Relaxed structures: Ni2AlB2

In Ni2AlB2, a fraction x of the Ni atoms was replaced by Mo. Every composition used one cell of 10 atoms with 4 of these sites, and the atoms and the lattice relaxed.

Ni2AlB2 (P2/m), relaxed in r2SCAN (VASP):
{"group": "P2/m", "cell": {"a": 2.957, "b": 2.819, "c": 5.674, "beta": 105.09}, "sites": [["Al", "1e", 0.5, 0.5, 0], ["B", "2n", 0.2911, 0.5, 0.5818], ["Ni", "2m", 0.1416, 0, 0.2838]]}

Ni2AlB2 (P2/m), relaxed in PBEsol (VASP):
{"group": "P2/m", "cell": {"a": 2.97, "b": 2.776, "c": 5.709, "beta": 105.07}, "sites": [["Al", "1e", 0.5, 0.5, 0], ["B", "2n", 0.2912, 0.5, 0.582], ["Ni", "2m", 0.1415, 0, 0.2838]]}

Ni2AlB2 (P2/m), relaxed in SOGGA (VASP):
{"group": "P2/m", "cell": {"a": 2.973, "b": 2.753, "c": 5.715, "beta": 105.07}, "sites": [["Al", "1e", 0.5, 0.5, 0], ["B", "2n", 0.2916, 0.5, 0.5828], ["Ni", "2m", 0.1419, 0, 0.2844]]}

Ni3MoAl2B4 (Cm), relaxed in PBEsol (VASP):
{"group": "Cm", "cell": {"a": 5.912, "b": 5.59, "c": 6.099, "beta": 104.79}, "sites": [["Al", "4b", 0.2481, 0.2497, 0.9852], ["B", "4b", 0.147, 0.2431, 0.5904], ["B", "4b", 0.3577, 0.2418, 0.4322], ["Mo", "2a", 0.0743, 0.5, 0.2805], ["Ni", "2a", 0.0721, 0, 0.2897], ["Ni", "2a", 0.4133, 0.5, 0.6913], ["Ni", "2a", 0.4348, 0, 0.7232]]}

Ni3MoAl2B4 (Cm), relaxed in SOGGA (VASP):
{"group": "Cm", "cell": {"a": 5.917, "b": 5.568, "c": 6.08, "beta": 104.73}, "sites": [["Al", "4b", 0.2481, 0.2491, 0.9857], ["B", "4b", 0.1471, 0.2414, 0.5909], ["B", "4b", 0.3573, 0.2419, 0.431], ["Mo", "2a", 0.0743, 0.5, 0.2814], ["Ni", "2a", 0.0711, 0, 0.2901], ["Ni", "2a", 0.4126, 0.5, 0.6918], ["Ni", "2a", 0.4368, 0, 0.7213]]}

NiMoAlB2 (C2/m), relaxed in PBEsol (VASP):
{"group": "C2/m", "cell": {"a": 6.544, "b": 5.718, "c": 6.016, "beta": 112.36}, "sites": [["Al", "4g", 0, 0.2816, 0], ["B", "8j", 0.109, 0.2357, 0.4325], ["Mo", "4i", 0.1814, 0.5, 0.7212], ["Ni", "4i", 0.1199, 0, 0.7628]]}

NiMoAlB2 (C2/m), relaxed in SOGGA (VASP):
{"group": "C2/m", "cell": {"a": 6.526, "b": 5.703, "c": 5.996, "beta": 112.18}, "sites": [["Al", "4g", 0, 0.2808, 0], ["B", "8j", 0.1087, 0.2361, 0.4315], ["Mo", "4i", 0.1817, 0.5, 0.7212], ["Ni", "4i", 0.122, 0, 0.7605]]}

NiMo3Al2B4 (Cm), relaxed in PBEsol (VASP):
{"group": "Cm", "cell": {"a": 5.983, "b": 6.263, "c": 5.899, "beta": 104.73}, "sites": [["Al", "4b", 0.248, 0.2455, 0.9965], ["B", "4b", 0.1469, 0.2488, 0.5888], ["B", "4b", 0.3562, 0.2498, 0.4187], ["Mo", "2a", 0.0721, 0.5, 0.2801], ["Mo", "2a", 0.0742, 0, 0.2973], ["Mo", "2a", 0.4343, 0, 0.7124], ["Ni", "2a", 0.4172, 0.5, 0.7022]]}

NiMo3Al2B4 (Cm), relaxed in SOGGA (VASP):
{"group": "Cm", "cell": {"a": 5.974, "b": 6.24, "c": 5.893, "beta": 104.71}, "sites": [["Al", "4b", 0.2481, 0.2458, 0.9966], ["B", "4b", 0.147, 0.2488, 0.5892], ["B", "4b", 0.3559, 0.2498, 0.4182], ["Mo", "2a", 0.072, 0.5, 0.2806], ["Mo", "2a", 0.0743, 0, 0.2974], ["Mo", "2a", 0.4339, 0, 0.7123], ["Ni", "2a", 0.4177, 0.5, 0.7017]]}

Mo2AlB2 (Cmmm), relaxed in r2SCAN (VASP):
{"group": "Cmmm", "cell": {"a": 3.072, "b": 11.492, "c": 3.135}, "sites": [["Al", "2c", 0, 0.5, 0.5], ["B", "4j", 0, 0.2932, 0.5], ["Mo", "4i", 0, 0.1435, 0]]}

Mo2AlB2 (Cmmm), relaxed in SOGGA (VASP):
{"group": "Cmmm", "cell": {"a": 3.059, "b": 11.456, "c": 3.109}, "sites": [["Al", "2c", 0, 0.5, 0.5], ["B", "4j", 0, 0.2933, 0.5], ["Mo", "4i", 0, 0.1438, 0]]}
